Ta2Pd4Ag2Hg (Cm)

Ta2Pd4Ag2Hg was derived from Ta2Pd4Au3 (C2/m) by replacing Au by Hg, then replacing 66.7% of the Hg by Ag in an ordered pattern.

How was it computed?
VASP relaxed the cell in PBEsol, with PBE PAW potentials (Pd, Ag, Ta_pv, Hg), a 450 eV cutoff, Gaussian smearing of 0.1 eV. A copy was also relaxed with the machine-learned potential PET-OMAD-S.

Computing times, on virtual CPUs of a shared Intel Xeon server
Method | k-points | One run
PBEsol (VASP) | 9×9×4 | not given
r2SCAN (Quantum ESPRESSO) | 9×9×4 | 10 min on 16 CPUs
mBEEF (VASP) | 9×9×4 | not given
PET-OMAD-S | n/a | under 1 s on 1 CPU
One run is the wall time to compute the 9-atom cell from scratch, at fixed geometry with those k-points, plus any analysis of its bands, orbitals and charges, which differs between methods.

The density of states is a broadened average over interpolated bands, and can be 20% or more from the value at the Fermi level itself.

Where are the atoms?
The crystal is monoclinic (Cm). Its primitive cell in fractional coordinates:
a, b, c = 4.807, 4.807, 8.681 Å; α, β, γ = 104.71°, 104.71°, 48.07°
Pd 0.0011 0.0011 0.6825
Pd 0.9994 0.9994 0.3163
Pd 0.3317 0.3317 0.1067
Pd 0.6679 0.6679 0.8914
Ta 0.3312 0.3312 0.7857
Ta 0.6661 0.6661 0.2132
Ag 0.9998 0.9998 0.9991
Ag 0.6666 0.6666 0.5586
Hg 0.3361 0.3361 0.4465

What is known of its stability?
At 0 K, PET-OMAD-S finds no imaginary vibration in a supercell of 72 atoms. Its PBEsol energy of mixing from Ta2Pd4Hg3 and Ta2Pd4Ag3 in the C2/m structure is −19 meV/atom.

What does the calculation predict?
Property | Method and value
Formation energy (eV/atom) | PBEsol gives −0.179, PET-OMAD-S gives −0.195
Volume per atom (Å³) | PBEsol gives 15.93, PET-OMAD-S gives 15.88
Bulk modulus (GPa) | PET-OMAD-S gives 182
Density of states within 0.4 eV of E_F (states/eV per atom) | PBEsol gives 0.49

It has no band gap in PBEsol, and the states at the Fermi level are mainly Ta d and Pd d.